Relaxed structures from a DFT study of La on Li's site in LiNbO3 (R3c)

They can include metastable forms and reference structures, such as a clean host or a free molecule. Learned potentials proposed many of the starting structures, and made any amorphous part.

A periodic cell (LaLi15Nb16O48, charge +2), relaxed in r2SCAN:
80
Lattice="-5.1376 -8.8986 0 -10.2753 0 0 -5.1376 -2.9662 -9.2559" pbc="T T T"
Li -12.833 -7.37 -9.211
Li -7.745 -7.426 -9.215
Li -10.239 -2.994 -9.22
Nb -17.821 -10.347 -8.526
Nb -12.938 -10.263 -8.525
Nb -15.461 -6.084 -8.521
Nb -10.273 -5.93 -8.476
O -9.306 -10.621 -7.762
O -14.81 -4.427 -7.757
O -6.701 -2.758 -7.756
O -14.573 -10.536 -7.628
O -17.238 -8.803 -7.625
O -12.157 -8.812 -7.616
O -14.417 -7.362 -7.623
O -9.286 -7.314 -7.632
O -11.969 -6.106 -7.636
O -6.841 -6.126 -7.62
O -9.571 -4.386 -7.63
O -11.823 -2.86 -7.62
Li -10.244 -8.948 -7
Li -12.894 -4.447 -6.995
Li -7.677 -4.406 -6.999
Li -15.406 -8.903 -6.85
Nb -5.134 -2.965 -6.272
Nb -12.84 -7.407 -6.195
Nb -7.709 -7.416 -6.196
Nb -10.27 -2.966 -6.198
O -10.918 -10.297 -5.433
O -8.667 -8.815 -5.354
O -6.166 -4.306 -5.427
O -13.735 -3.19 -5.425
O -16.098 -10.34 -5.29
O -13.823 -8.776 -5.293
O -16.319 -7.584 -5.282
O -11.153 -7.564 -5.325
O -13.578 -5.884 -5.349
O -8.416 -5.87 -5.332
O -11.256 -4.357 -5.335
O -8.584 -3.098 -5.345
Li -12.769 -10.37 -4.67
Li -5.181 -5.874 -4.66
Li -12.865 -1.548 -4.66
Li -10.271 -5.93 -4.628
Nb -10.27 -8.863 -3.976
Nb -12.807 -4.468 -3.976
Nb -7.735 -4.465 -3.974
Nb -15.406 -8.895 -3.913
O -11.921 -9.127 -3.11
O -6.684 -5.761 -3.104
O -4.263 -4.604 -3.087
O -12.218 -2.908 -3.104
O -6.979 -2.904 -3.088
O -4.162 -1.396 -3.086
O -9.561 -7.368 -3.039
O -11.872 -5.83 -3.038
O -9.386 -4.6 -3.042
O -6.736 -9.086 -2.874
O -14.765 -7.425 -2.865
O -9.319 -1.299 -2.867
Li -5.133 -2.968 -2.366
Li -12.806 -7.472 -2.313
Li -7.668 -7.369 -2.315
Li -10.339 -2.964 -2.307
Nb -10.267 -5.933 -1.65
Nb -5.104 -5.726 -1.659
Nb -7.546 -1.612 -1.664
Nb -2.761 -1.554 -1.66
O -13.156 -8.825 -0.781
O -6.321 -6.991 -0.777
O -11.344 -1.982 -0.767
O -8.329 -8.879 -0.688
O -11.193 -7.28 -0.693
O -13.804 -6.143 -0.676
O -8.645 -6.051 -0.684
O -10.98 -4.458 -0.694
O -5.877 -4.295 -0.719
O -3.623 -2.942 -0.723
O -8.697 -2.767 -0.682
O -5.921 -1.669 -0.714
La -15.404 -8.895 -0.533

A periodic cell (LaLi15Nb16O48, charge +1, atomic moments summing to 0.9 μB), relaxed in r2SCAN:
80
Lattice="-5.1376 -8.8986 0 -10.2753 0 0 -5.1376 -2.9662 -9.2559" pbc="T T T"
Li -12.812 -7.391 -9.219
Li -7.743 -7.413 -9.221
Li -10.241 -3.006 -9.215
Nb -12.939 -10.288 -8.553
Nb -17.829 -10.34 -8.526
Nb -15.455 -6.071 -8.526
Nb -10.266 -5.974 -8.522
O -9.317 -10.613 -7.77
O -14.8 -4.42 -7.769
O -6.702 -2.777 -7.753
O -14.588 -10.518 -7.622
O -17.232 -8.811 -7.612
O -12.19 -8.836 -7.57
O -14.424 -7.356 -7.618
O -9.272 -7.331 -7.631
O -11.966 -6.092 -7.629
O -6.832 -6.13 -7.612
O -9.597 -4.402 -7.612
O -11.837 -2.857 -7.622
Li -10.258 -8.954 -7.009
Li -12.883 -4.446 -6.999
Li -7.689 -4.417 -7.016
Li -15.402 -8.901 -6.846
Nb -5.143 -2.967 -6.284
Nb -12.814 -7.399 -6.226
Nb -7.711 -7.418 -6.193
Nb -10.241 -2.97 -6.243
O -10.919 -10.3 -5.433
O -13.583 -5.868 -5.351
O -6.158 -4.314 -5.424
O -13.742 -3.178 -5.439
O -16.093 -10.334 -5.28
O -8.658 -8.824 -5.345
O -16.327 -7.58 -5.274
O -11.128 -7.561 -5.332
O -8.42 -5.869 -5.333
O -11.262 -4.325 -5.313
O -8.569 -3.095 -5.346
O -13.806 -8.715 -5.23
Li -12.768 -10.354 -4.68
Li -5.171 -5.881 -4.667
Li -12.858 -1.568 -4.669
Li -10.277 -5.913 -4.643
Nb -15.403 -8.941 -3.952
Nb -10.269 -8.858 -3.975
Nb -12.808 -4.484 -4.009
Nb -7.732 -4.459 -3.972
O -11.92 -9.128 -3.109
O -6.697 -5.764 -3.101
O -4.268 -4.581 -3.091
O -12.239 -2.909 -3.093
O -6.97 -2.908 -3.085
O -4.177 -1.393 -3.083
O -9.556 -7.371 -3.032
O -11.872 -5.841 -3.044
O -9.387 -4.599 -3.043
O -9.312 -1.317 -2.863
O -6.742 -9.071 -2.819
O -14.795 -7.429 -2.818
Li -12.823 -7.482 -2.332
Li -7.661 -7.364 -2.304
Li -10.357 -2.966 -2.331
Li -5.125 -2.979 -2.34
Nb -10.284 -5.932 -1.651
Nb -5.064 -5.759 -1.705
Nb -7.551 -1.617 -1.662
Nb -2.737 -1.538 -1.696
O -13.167 -8.832 -0.777
O -11.329 -1.982 -0.763
O -8.352 -8.873 -0.669
O -11.198 -7.29 -0.695
O -6.334 -6.948 -0.72
O -13.774 -6.135 -0.672
O -8.666 -6.044 -0.682
O -10.991 -4.462 -0.69
O -5.858 -4.298 -0.708
O -3.604 -2.906 -0.694
O -8.686 -2.788 -0.681
O -5.928 -1.662 -0.719
La -15.422 -8.874 -0.568

A periodic cell (LaLi15Nb16O48, charge +3, atomic moments summing to 0.9 μB), relaxed in r2SCAN:
80
Lattice="-5.1376 -8.8986 0 -10.2753 0 0 -5.1376 -2.9662 -9.2559" pbc="T T T"
Li -12.826 -7.365 -9.217
Li -7.774 -7.417 -9.196
Li -10.235 -2.969 -9.2
Nb -17.856 -10.335 -8.52
Nb -12.913 -10.268 -8.512
Nb -15.439 -6.069 -8.461
Nb -10.278 -5.923 -8.475
O -9.333 -10.627 -7.766
O -6.699 -2.779 -7.752
O -14.795 -4.418 -7.729
O -14.56 -10.539 -7.64
O -17.248 -8.792 -7.62
O -12.146 -8.816 -7.606
O -14.42 -7.398 -7.62
O -9.284 -7.297 -7.619
O -11.978 -6.112 -7.639
O -6.828 -6.113 -7.591
O -9.576 -4.382 -7.633
O -11.823 -2.839 -7.632
Li -10.236 -8.945 -7.032
Li -12.873 -4.434 -7.004
Li -7.687 -4.4 -6.999
Li -15.414 -8.927 -6.854
Nb -5.134 -2.961 -6.275
Nb -12.843 -7.404 -6.199
Nb -7.712 -7.414 -6.19
Nb -10.27 -2.96 -6.208
O -10.934 -10.289 -5.423
O -13.58 -5.889 -5.35
O -6.16 -4.297 -5.401
O -13.749 -3.179 -5.412
O -16.089 -10.327 -5.302
O -13.819 -8.777 -5.294
O -8.668 -8.818 -5.345
O -16.322 -7.578 -5.267
O -11.146 -7.555 -5.317
O -8.417 -5.864 -5.322
O -11.272 -4.346 -5.349
O -8.593 -3.1 -5.34
Li -12.792 -10.375 -4.675
Li -10.279 -5.904 -4.688
Li -12.847 -1.548 -4.691
Li -5.175 -5.874 -4.647
Nb -10.304 -8.883 -4.019
Nb -12.811 -4.471 -3.976
Nb -7.721 -4.463 -3.979
Nb -15.398 -8.885 -3.923
O -11.913 -9.109 -3.094
O -6.706 -5.761 -3.078
O -4.269 -4.618 -3.087
O -12.218 -2.91 -3.117
O -6.989 -2.893 -3.076
O -4.182 -1.412 -3.086
O -9.53 -7.381 -3.034
O -11.861 -5.827 -3.038
O -9.396 -4.577 -3.03
O -6.714 -9.126 -2.851
O -14.779 -7.422 -2.857
O -9.301 -1.274 -2.86
Li -5.151 -2.998 -2.375
Li -10.307 -2.929 -2.404
Li -12.833 -7.455 -2.311
Li -7.619 -7.402 -2.319
Nb -10.194 -5.999 -1.755
Nb -2.798 -1.573 -1.696
Nb -5.105 -5.731 -1.641
Nb -7.544 -1.608 -1.646
O -13.183 -8.793 -0.784
O -6.297 -7.037 -0.759
O -11.31 -2.116 -0.8
O -8.298 -8.909 -0.69
O -11.199 -7.184 -0.67
O -13.812 -6.118 -0.66
O -8.645 -6.049 -0.682
O -11.018 -4.438 -0.66
O -5.881 -4.288 -0.724
O -3.633 -2.946 -0.728
O -8.695 -2.739 -0.653
O -5.92 -1.645 -0.705
La -15.423 -8.97 -0.546

A periodic cell (LaLi37Nb38O114, charge +2), relaxed in r2SCAN:
190
Lattice="7.7065 10.3818 4.6279 12.8441 -1.4831 -4.6279 -5.1376 11.8649 -4.6279" pbc="T T T"
O 8.309 8.924 -7.768
O 6.142 10.586 -7.767
O 8.665 11.632 -7.767
Li 5.141 8.928 -6.977
Li 10.245 8.886 -6.976
Li 7.731 13.327 -6.976
Nb 7.705 10.38 -6.271
Nb 10.295 5.939 -6.217
Nb 2.564 10.358 -6.218
Nb 10.257 14.845 -6.217
O 12.138 3.146 -5.38
O 6.808 5.765 -5.359
O 9.576 7.484 -5.381
O 6.699 9.028 -5.41
O -0.777 10.16 -5.38
O 4.26 10.209 -5.381
O 9.379 10.187 -5.41
O 7.036 11.928 -5.41
O 12.152 11.912 -5.359
O 4.155 13.466 -5.359
O 9.278 13.45 -5.381
O 11.755 17.837 -5.379
O 9.284 4.581 -5.345
O 11.961 5.799 -5.343
O 4.443 7.457 -5.342
O 1.608 8.987 -5.343
O 11.868 9.018 -5.342
O 1.892 11.914 -5.346
O 11.939 14.649 -5.346
O 6.804 14.669 -5.341
O 9.547 16.358 -5.342
Li 10.272 3.011 -4.621
Li 2.572 7.399 -4.604
Li 7.696 7.433 -4.626
Li 12.854 7.427 -4.604
Li 0.039 11.844 -4.622
Li 10.262 11.848 -4.626
Li 5.156 11.862 -4.626
Li 7.689 16.317 -4.604
Li 12.805 16.289 -4.621
Nb 10.171 0.107 -3.916
Nb 7.722 4.464 -3.921
Nb 12.843 4.469 -3.898
Nb 0.016 8.886 -3.899
Nb 5.137 8.909 -3.924
Nb 10.262 8.893 -3.924
Nb 2.572 13.323 -3.921
Nb 7.714 13.339 -3.925
Nb -2.425 13.382 -3.915
Nb 12.819 13.354 -3.921
Nb 15.369 17.651 -3.915
Nb 10.255 17.786 -3.898
O 5.818 1.551 -3.051
O 13.837 3.086 -3.053
O 6.023 4.295 -3.06
O 3.258 5.982 -3.052
O 1.013 7.518 -3.05
O 6.142 7.552 -3.056
O -1.679 8.718 -3.054
O 13.737 8.729 -3.052
O 10.936 10.441 -3.056
O 13.816 11.968 -3.06
O 6.036 13.149 -3.056
O 16.294 13.161 -3.051
O 3.275 14.88 -3.06
O 1.002 16.43 -3.051
O 6.119 16.432 -3.052
O 10.957 19.339 -3.053
O 8.539 -0.15 -3.036
O 10.955 1.583 -3.025
O 3.546 3.076 -3.029
O 8.69 3.101 -3.036
O 11.169 4.29 -3.027
O 8.394 6.003 -3.038
O 13.531 6.017 -3.049
O 11.26 7.544 -3.046
O 3.47 8.721 -3.046
O 8.589 8.729 -3.048
O 0.698 10.426 -3.027
O 5.832 10.44 -3.047
O 16.111 10.431 -3.029
O -1.539 11.966 -3.026
O 3.568 11.972 -3.038
O 8.693 11.972 -3.048
O 0.907 13.168 -3.036
O 11.15 13.168 -3.038
O -1.832 14.925 -3.036
O 8.384 14.877 -3.046
O 13.517 14.874 -3.037
O 11.248 16.427 -3.027
O 16.409 16.368 -3.037
O 3.458 17.635 -3.029
O 8.571 17.608 -3.049
O 13.7 17.593 -3.026
Li 7.687 1.501 -2.283
Li 15.341 5.892 -2.312
Li 0 6.014 -2.312
Li 5.142 5.963 -2.314
Li 10.277 5.95 -2.313
Li 2.582 10.369 -2.313
Li 7.705 10.38 -2.327
Li 12.813 10.371 -2.313
Li 0.025 14.837 -2.283
Li 5.16 14.809 -2.314
Li 10.256 14.824 -2.313
Li 15.404 14.804 -2.283
Li 7.775 19.238 -2.312
Nb 0.028 3.173 -1.695
Nb 17.784 7.335 -1.695
Nb 5.303 20.632 -1.696
Nb 5.187 3.006 -1.63
Nb 10.282 2.963 -1.595
Nb 2.566 7.422 -1.598
Nb 7.707 7.413 -1.604
Nb 12.837 7.409 -1.598
Nb -0.007 11.858 -1.596
Nb 5.135 11.862 -1.604
Nb 10.273 11.866 -1.604
Nb 15.351 11.887 -1.63
Nb 2.578 16.248 -1.631
Nb 7.712 16.31 -1.598
Nb 12.84 16.321 -1.596
O 2.242 0.067 -0.788
O 4.249 7.222 -0.754
O 12.17 8.967 -0.754
O 19.369 10.806 -0.789
O 6.697 14.954 -0.754
O 1.505 20.27 -0.788
O 4.225 1.662 -0.686
O 1.6 2.747 -0.706
O 6.842 2.795 -0.741
O 4.442 4.522 -0.747
O 9.567 4.529 -0.73
O 11.839 6.05 -0.741
O 1.577 6.058 -0.726
O 6.716 6.053 -0.739
O 14.513 7.236 -0.726
O 9.376 7.263 -0.715
O 17.37 8.911 -0.707
O 1.887 8.966 -0.741
O 7.013 8.957 -0.703
O 4.169 10.493 -0.715
O 9.284 10.493 -0.703
O 14.411 10.485 -0.747
O 1.706 11.696 -0.729
O 6.817 11.693 -0.703
O 11.948 11.69 -0.739
O 16.996 11.728 -0.685
O 4.451 13.401 -0.739
O 9.569 13.387 -0.715
O 14.706 13.427 -0.742
O 1.566 14.922 -0.741
O 11.842 14.92 -0.729
O 4.262 16.138 -0.747
O 9.389 16.128 -0.741
O 1.895 17.754 -0.687
O 7.025 17.85 -0.726
O 4.145 19.487 -0.706
Li 7.689 4.45 0.005
Li 2.552 4.466 0.016
Li 5.121 8.853 -0.039
Li 10.322 8.907 -0.04
Li 15.406 8.877 0.016
Li 12.85 13.333 0.005
Li 2.576 13.361 0.006
Li 7.673 13.385 -0.04
Li 5.158 17.802 0.016
Nb 5.112 5.902 0.69
Nb 10.241 5.872 0.676
Nb 2.531 10.438 0.676
Nb 7.705 10.381 0.667
Nb 12.88 10.375 0.69
Nb 10.34 14.832 0.676
Nb 5.121 14.864 0.691
O 5.776 7.478 1.522
O 11.004 7.453 1.546
O 3.52 8.988 1.546
O 11.183 10.161 1.521
O 6.156 13.503 1.521
O 8.589 14.702 1.546
O 3.446 5.753 1.588
O 13.843 9.007 1.588
O 5.826 16.383 1.588
O 8.665 9.086 1.723
O 6.103 10.196 1.722
O 8.347 11.86 1.722
Li 7.641 7.397 2.294
Li 10.322 11.815 2.293
Li 5.155 11.926 2.291
La 7.705 10.382 4.086

A periodic cell (LaLi37Nb38O114, charge +1, atomic moments summing to 0.9 μB), relaxed in r2SCAN:
190
Lattice="7.7065 10.3818 4.6279 12.8441 -1.4831 -4.6279 -5.1376 11.8649 -4.6279" pbc="T T T"
O 8.323 8.934 -7.769
O 6.144 10.574 -7.758
O 8.661 11.639 -7.766
Li 5.145 8.928 -6.978
Li 10.252 8.891 -6.978
Li 7.73 13.326 -6.98
Nb 7.71 10.38 -6.274
Nb 10.294 5.939 -6.221
Nb 2.567 10.369 -6.219
Nb 10.263 14.847 -6.22
O 12.152 3.145 -5.364
O 6.813 5.769 -5.354
O 9.573 7.487 -5.38
O 6.709 9.032 -5.403
O -0.779 10.161 -5.377
O 4.266 10.217 -5.375
O 9.382 10.192 -5.409
O 7.042 11.926 -5.406
O 12.153 11.912 -5.353
O 9.284 13.449 -5.376
O 11.756 17.847 -5.378
O 9.288 4.576 -5.343
O 11.957 5.804 -5.344
O 4.45 7.465 -5.342
O 1.613 8.992 -5.344
O 11.872 9.017 -5.34
O 1.889 11.915 -5.336
O 4.154 13.468 -5.346
O 6.806 14.672 -5.328
O 11.948 14.654 -5.345
O 9.549 16.354 -5.344
Li 10.295 2.996 -4.631
Li 2.58 7.407 -4.604
Li 7.699 7.432 -4.623
Li 12.858 7.418 -4.603
Li 0.034 11.84 -4.618
Li 5.16 11.867 -4.619
Li 10.268 11.851 -4.622
Li 7.697 16.32 -4.601
Li 12.81 16.309 -4.63
Nb 10.181 0.101 -3.905
Nb 12.829 4.436 -3.918
Nb 7.724 4.458 -3.92
Nb 0.017 8.891 -3.903
Nb 5.139 8.911 -3.925
Nb 10.264 8.891 -3.929
Nb 2.576 13.327 -3.917
Nb 7.722 13.34 -3.924
Nb -2.429 13.381 -3.914
Nb 12.828 13.362 -3.921
Nb 15.375 17.67 -3.913
Nb 10.282 17.792 -3.911
O 5.816 1.547 -3.051
O 6.023 4.292 -3.061
O 3.268 5.997 -3.055
O 13.517 6.012 -3.054
O 6.143 7.554 -3.055
O -1.675 8.723 -3.051
O 13.73 8.731 -3.059
O 13.816 11.969 -3.062
O 6.044 13.148 -3.051
O 3.28 14.88 -3.056
O 6.123 16.428 -3.053
O 8.583 17.601 -3.058
O 8.533 -0.142 -3.023
O 10.949 1.578 -2.991
O 3.543 3.075 -3.027
O 8.685 3.099 -3.024
O 13.842 3.08 -3.045
O 11.162 4.288 -3.013
O 8.395 5.997 -3.035
O 1.014 7.521 -3.049
O 11.248 7.545 -3.045
O 3.477 8.733 -3.046
O 8.591 8.73 -3.039
O 0.701 10.429 -3.025
O 5.838 10.442 -3.04
O 10.933 10.441 -3.05
O 16.113 10.431 -3.027
O -1.537 11.965 -3.02
O 3.57 11.974 -3.032
O 8.695 11.973 -3.039
O 0.91 13.171 -3.03
O 11.16 13.178 -3.039
O 16.299 13.162 -3.049
O -1.823 14.913 -3.025
O 8.393 14.871 -3.04
O 13.528 14.879 -3.031
O 1.007 16.427 -3.047
O 11.259 16.426 -3.024
O 16.408 16.373 -3.035
O 3.458 17.638 -3.024
O 13.71 17.602 -3.015
O 10.963 19.34 -3.043
Li 7.686 1.5 -2.279
Li 10.276 5.945 -2.307
Li 15.346 5.889 -2.317
Li -0.002 5.999 -2.296
Li 5.143 5.961 -2.311
Li 2.583 10.373 -2.307
Li 7.707 10.379 -2.317
Li 12.816 10.366 -2.31
Li 0.03 14.836 -2.279
Li 5.167 14.812 -2.308
Li 10.267 14.827 -2.307
Li 15.411 14.809 -2.283
Li 7.782 19.238 -2.315
Nb 0.065 3.136 -1.717
Nb 17.799 7.375 -1.703
Nb 5.291 20.629 -1.696
Nb 5.184 3.003 -1.629
Nb 10.287 2.966 -1.589
Nb 2.57 7.416 -1.6
Nb 7.706 7.41 -1.605
Nb 12.844 7.392 -1.61
Nb -0.003 11.861 -1.594
Nb 5.139 11.865 -1.598
Nb 10.285 11.867 -1.606
Nb 15.352 11.886 -1.628
Nb 2.584 16.255 -1.625
Nb 7.723 16.321 -1.604
Nb 12.845 16.321 -1.592
O 2.239 0.066 -0.778
O 4.254 7.226 -0.753
O 12.174 8.958 -0.76
O 6.706 14.961 -0.755
O 1.51 20.265 -0.773
O 4.231 1.657 -0.682
O 1.629 2.762 -0.689
O 6.841 2.796 -0.738
O 4.439 4.515 -0.747
O 9.562 4.531 -0.722
O 6.708 6.038 -0.742
O 11.835 6.047 -0.737
O 1.591 6.062 -0.718
O 14.512 7.239 -0.725
O 9.372 7.266 -0.707
O 7.004 8.943 -0.694
O 17.341 8.916 -0.678
O 1.893 8.972 -0.746
O 4.175 10.495 -0.707
O 9.312 10.516 -0.664
O 14.414 10.479 -0.749
O 19.346 10.829 -0.735
O 1.707 11.698 -0.729
O 6.817 11.699 -0.685
O 11.967 11.691 -0.745
O 16.98 11.732 -0.667
O 4.453 13.408 -0.74
O 9.579 13.394 -0.711
O 14.702 13.429 -0.742
O 1.573 14.918 -0.742
O 11.853 14.925 -0.725
O 4.268 16.141 -0.746
O 9.402 16.134 -0.745
O 1.897 17.751 -0.677
O 7.027 17.85 -0.727
O 4.158 19.472 -0.699
Li 10.341 8.904 -0.053
Li 7.681 13.395 -0.061
Li 2.559 4.464 0.024
Li 7.69 4.451 0.01
Li 5.117 8.841 -0.048
Li 15.406 8.883 0.026
Li 12.849 13.335 0.01
Li 2.58 13.359 0.01
Li 5.158 17.803 0.021
Nb 7.708 10.359 0.649
Nb 5.122 5.901 0.691
Nb 10.243 5.87 0.677
Nb 2.531 10.434 0.678
Nb 12.879 10.368 0.685
Nb 10.339 14.835 0.679
Nb 5.13 14.864 0.694
O 5.777 7.472 1.525
O 11.187 10.156 1.522
O 6.156 13.506 1.528
O 8.596 14.724 1.541
O 3.449 5.745 1.586
O 11.012 7.445 1.55
O 3.507 8.985 1.551
O 13.846 9.005 1.588
O 5.828 16.388 1.589
O 8.673 9.073 1.738
O 6.087 10.194 1.777
O 8.32 11.853 1.793
Li 7.637 7.401 2.295
Li 10.314 11.806 2.289
Li 5.162 11.929 2.303
La 7.696 10.395 4.048

A periodic cell (LaLi37Nb38O114, charge +3, atomic moments summing to 0.8 μB), relaxed in r2SCAN:
190
Lattice="7.7065 10.3818 4.6279 12.8441 -1.4831 -4.6279 -5.1376 11.8649 -4.6279" pbc="T T T"
O 6.164 10.58 -7.759
O 8.662 11.634 -7.773
O 8.331 8.935 -7.75
Li 5.156 8.943 -6.965
Li 10.263 8.899 -6.957
Li 7.744 13.332 -6.974
Nb 7.713 10.403 -6.256
Nb 10.304 5.939 -6.21
Nb 2.588 10.334 -6.241
Nb 10.265 14.843 -6.219
O 12.147 3.142 -5.372
O 9.589 7.491 -5.382
O 6.712 9.047 -5.4
O -0.768 10.17 -5.372
O 4.268 10.222 -5.377
O 9.393 10.202 -5.409
O 1.895 11.919 -5.352
O 7.046 11.944 -5.403
O 12.188 11.933 -5.354
O 4.168 13.471 -5.359
O 9.288 13.454 -5.375
O 11.762 17.835 -5.375
O 9.295 4.586 -5.336
O 6.818 5.771 -5.347
O 11.966 5.802 -5.337
O 4.451 7.47 -5.336
O 1.622 8.997 -5.341
O 11.883 9.03 -5.339
O 6.811 14.681 -5.329
O 11.94 14.653 -5.339
O 9.555 16.363 -5.338
Li 10.275 3.012 -4.622
Li 2.584 7.405 -4.592
Li 7.706 7.444 -4.62
Li 12.861 7.427 -4.598
Li 0.026 11.846 -4.623
Li 5.182 11.874 -4.619
Li 10.28 11.854 -4.622
Li 7.7 16.323 -4.601
Li 12.762 16.295 -4.586
Nb 2.558 13.253 -3.977
Nb 10.196 0.114 -3.908
Nb 7.73 4.472 -3.911
Nb 12.845 4.468 -3.895
Nb 0.02 8.9 -3.892
Nb 5.149 8.915 -3.918
Nb 10.269 8.907 -3.924
Nb 7.731 13.348 -3.919
Nb -2.433 13.391 -3.92
Nb 12.829 13.372 -3.914
Nb 15.399 17.671 -3.863
Nb 10.258 17.784 -3.904
O 6.037 4.296 -3.052
O 6.151 7.562 -3.054
O 10.948 10.453 -3.058
O 13.84 11.989 -3.064
O 6.053 13.145 -3.052
O 16.312 13.158 -3.051
O 3.318 14.868 -3.078
O 1.022 16.449 -3.061
O 8.557 -0.153 -3.043
O 5.831 1.557 -3.049
O 10.968 1.585 -3.011
O 3.557 3.077 -3.026
O 8.704 3.109 -3.032
O 13.844 3.089 -3.045
O 11.174 4.293 -3.019
O 3.262 5.988 -3.05
O 8.407 6.011 -3.033
O 13.528 6.019 -3.043
O 1.019 7.53 -3.046
O 11.264 7.556 -3.043
O -1.671 8.725 -3.046
O 3.481 8.732 -3.042
O 8.598 8.741 -3.047
O 13.746 8.736 -3.048
O 0.709 10.447 -3.03
O 16.128 10.427 -3.02
O 5.839 10.45 -3.037
O -1.524 11.983 -3.018
O 3.574 11.977 -3.036
O 8.705 11.98 -3.039
O 0.931 13.193 -3.032
O 11.167 13.183 -3.033
O -1.83 14.925 -3.029
O 8.396 14.887 -3.039
O 13.531 14.903 -3.04
O 16.413 16.341 -3.039
O 6.121 16.442 -3.045
O 11.261 16.441 -3.024
O 8.579 17.617 -3.046
O 13.722 17.62 -2.993
O 3.456 17.671 -3.004
O 10.967 19.347 -3.049
Li 7.704 1.51 -2.315
Li 15.326 5.883 -2.311
Li 0.014 6.014 -2.311
Li 5.149 5.968 -2.32
Li 10.286 5.96 -2.32
Li 2.589 10.364 -2.312
Li 7.716 10.387 -2.336
Li 12.823 10.386 -2.313
Li 5.23 14.782 -2.318
Li 10.268 14.837 -2.306
Li 15.414 14.794 -2.274
Li 0.026 14.859 -2.284
Li 7.781 19.246 -2.306
Nb 2.677 16.157 -1.761
Nb 0.05 3.17 -1.684
Nb 17.768 7.316 -1.736
Nb 5.305 20.636 -1.68
Nb 5.19 2.998 -1.631
Nb 10.294 2.977 -1.585
Nb 2.57 7.426 -1.6
Nb 7.717 7.423 -1.605
Nb 12.841 7.421 -1.599
Nb -0.005 11.866 -1.597
Nb 5.148 11.868 -1.595
Nb 10.289 11.872 -1.599
Nb 15.367 11.888 -1.626
Nb 7.728 16.323 -1.593
Nb 12.854 16.333 -1.58
O 2.215 0.072 -0.778
O 4.254 7.222 -0.762
O 19.403 10.791 -0.773
O 6.701 14.965 -0.753
O 1.559 20.117 -0.836
O 4.232 1.656 -0.687
O 1.631 2.767 -0.702
O 6.85 2.799 -0.738
O 4.45 4.519 -0.747
O 9.569 4.536 -0.716
O 1.581 6.067 -0.718
O 6.722 6.062 -0.747
O 11.841 6.063 -0.729
O 14.517 7.242 -0.722
O 9.38 7.274 -0.704
O 17.443 8.872 -0.691
O 1.895 8.975 -0.741
O 7.025 8.968 -0.703
O 12.176 8.976 -0.749
O 4.182 10.499 -0.705
O 9.301 10.499 -0.7
O 14.422 10.492 -0.749
O 1.719 11.714 -0.726
O 6.825 11.709 -0.688
O 11.963 11.697 -0.737
O 17.017 11.71 -0.688
O 4.461 13.42 -0.747
O 9.582 13.396 -0.713
O 14.729 13.431 -0.737
O 11.855 14.93 -0.725
O 1.593 15 -0.738
O 9.398 16.137 -0.736
O 4.265 16.169 -0.737
O 7.04 17.862 -0.718
O 4.162 19.484 -0.682
O 1.817 17.727 -0.632
Li 7.683 4.463 -0.072
Li 5.134 8.846 -0.081
Li 2.56 4.475 0.02
Li 10.335 8.917 -0.039
Li 15.424 8.882 0.011
Li 12.868 13.34 0.003
Li 2.591 13.39 0.016
Li 7.689 13.403 -0.041
Li 5.18 17.806 0.028
Nb 5.108 5.897 0.675
Nb 10.263 5.884 0.674
Nb 7.725 10.394 0.666
Nb 12.888 10.381 0.695
Nb 2.525 10.463 0.662
Nb 10.352 14.834 0.683
Nb 5.141 14.866 0.701
O 5.777 7.488 1.485
O 11.2 10.168 1.534
O 6.163 13.506 1.531
O 8.6 14.7 1.546
O 3.452 5.755 1.587
O 11.01 7.458 1.555
O 3.515 8.99 1.551
O 13.854 9.012 1.588
O 5.841 16.389 1.592
O 8.688 9.094 1.723
O 8.361 11.863 1.735
O 6.138 10.179 1.753
Li 7.667 7.453 2.173
Li 10.332 11.815 2.297
Li 5.176 11.921 2.298
La 7.674 10.327 4.07
